Relaxed structures: PbFI

In a sheet of PbFI, every I atom was replaced by Cl or Br. Each began in the structure of PbFI, and the atoms and the in-plane lattice relaxed within its symmetry.

A sheet of PbFI, relaxed in HSE06 (VASP):
6
Lattice="4.1939 0 0 0 4.1939 0 0 0 19.0463" pbc="T T F"
I 2.097 0 6.433
Pb 0 2.097 8.051
F 0 0 9.523
F 2.097 2.097 9.523
Pb 2.097 0 10.995
I 0 2.097 12.613

A sheet of PbFI, relaxed in r2SCAN (VASP):
6
Lattice="4.197 0 0 0 4.197 0 0 0 19.0463" pbc="T T F"
I 2.098 0 6.453
Pb 0 2.098 8.067
F 0 0 9.523
F 2.098 2.098 9.523
Pb 2.098 0 10.98
I 0 2.098 12.594

A sheet of PbFI, relaxed in LDA (Quantum ESPRESSO):
6
Lattice="4.0859 0 0 0 4.0859 0 0 0 19.0463" pbc="T T F"
I 2.043 0 6.505
Pb 0 2.043 8.082
F 0 0 9.523
F 2.043 2.043 9.523
Pb 2.043 0 10.965
I 0 2.043 12.541

A sheet of PbFI, relaxed in r2SCAN-L (VASP):
6
Lattice="4.1989 0 0 0 4.1989 0 0 0 19.0463" pbc="T T F"
I 2.099 0 6.45
Pb 0 2.099 8.066
F 0 0 9.523
F 2.099 2.099 9.523
Pb 2.099 0 10.98
I 0 2.099 12.596

A sheet of PbFCl, relaxed in HSE06 (VASP):
6
Lattice="4.0103 0 0 0 4.0103 0 0 0 18.8143" pbc="T T F"
Cl 2.005 0 6.713
Pb 0 2.005 7.872
F 0 0 9.407
F 2.005 2.005 9.407
Pb 2.005 0 10.942
Cl 0 2.005 12.102

A sheet of PbFCl, relaxed in PBEsol (GPAW):
6
Lattice="3.9532 0 0 0 3.9532 0 0 0 18.8143" pbc="T T F"
Cl 1.977 0 6.728
Pb 0 1.977 7.874
F 0 0 9.407
F 1.977 1.977 9.407
Pb 1.977 0 10.941
Cl 0 1.977 12.086

A sheet of PbFCl, relaxed in r2SCAN (VASP):
6
Lattice="4.0001 0 0 0 4.0001 0 0 0 18.8143" pbc="T T F"
Cl 2 0 6.726
Pb 0 2 7.878
F 0 0 9.407
F 2 2 9.407
Pb 2 0 10.936
Cl 0 2 12.088

A sheet of PbFCl, relaxed in LDA (SIESTA):
6
Lattice="3.936 0 0 0 3.936 0 0 0 18.8143" pbc="T T F"
Cl 1.968 0 6.78
Pb 0 1.968 7.893
F 0 0 9.407
F 1.968 1.968 9.407
Pb 1.968 0 10.921
Cl 0 1.968 12.034

A sheet of PbFBr, relaxed in HSE06 (VASP):
6
Lattice="4.0818 0 0 0 4.0818 0 0 0 18.9665" pbc="T T F"
Br 2.041 0 6.615
Pb 0 2.041 7.97
F 0 0 9.483
F 2.041 2.041 9.483
Pb 2.041 0 10.996
Br 0 2.041 12.352

A sheet of PbFBr, relaxed in PBEsol (GPAW):
6
Lattice="4.0245 0 0 0 4.0245 0 0 0 18.9665" pbc="T T F"
Br 2.012 0 6.63
Pb 0 2.012 7.973
F 0 0 9.483
F 2.012 2.012 9.483
Pb 2.012 0 10.993
Br 0 2.012 12.336

A sheet of PbFBr, relaxed in r2SCAN (VASP):
6
Lattice="4.0753 0 0 0 4.0753 0 0 0 18.9665" pbc="T T F"
Br 2.038 0 6.63
Pb 0 2.038 7.979
F 0 0 9.483
F 2.038 2.038 9.483
Pb 2.038 0 10.987
Br 0 2.038 12.337

A sheet of PbFBr, relaxed in LDA (Quantum ESPRESSO):
6
Lattice="3.9741 0 0 0 3.9741 0 0 0 18.9665" pbc="T T F"
Br 1.987 0 6.679
Pb 0 1.987 7.995
F 0 0 9.483
F 1.987 1.987 9.483
Pb 1.987 0 10.971
Br 0 1.987 12.288

A sheet of PbFBr, held on the lattice of PbFI, relaxed in HSE06 (VASP):
6
Lattice="4.194 0 0 0 4.194 0 0 0 19.0463" pbc="T T F"
Br 2.097 0 6.778
Pb 0 2.097 8.061
F 0 0 9.523
F 2.097 2.097 9.523
Pb 2.097 0 10.985
Br 0 2.097 12.268

A sheet of PbFBr, held on the lattice of PbFI, relaxed in PBEsol (GPAW):
6
Lattice="4.1356 0 0 0 4.1356 0 0 0 19.0463" pbc="T T F"
Br 2.068 0 6.804
Pb 0 2.068 8.065
F 0 0 9.523
F 2.068 2.068 9.523
Pb 2.068 0 10.982
Br 0 2.068 12.243

A sheet of PbFBr, held on the lattice of PbFI, relaxed in r2SCAN (VASP):
6
Lattice="4.1973 0 0 0 4.1973 0 0 0 19.0463" pbc="T T F"
Br 2.099 0 6.81
Pb 0 2.099 8.077
F 0 0 9.523
F 2.099 2.099 9.523
Pb 2.099 0 10.969
Br 0 2.099 12.236

A sheet of PbFBr, held on the lattice of PbFI, relaxed in LDA (SIESTA):
6
Lattice="4.1054 0 0 0 4.1054 0 0 0 19.0463" pbc="T T F"
Br 2.053 0 6.848
Pb 0 2.053 8.084
F 0 0 9.523
F 2.053 2.053 9.523
Pb 2.053 0 10.962
Br 0 2.053 12.199
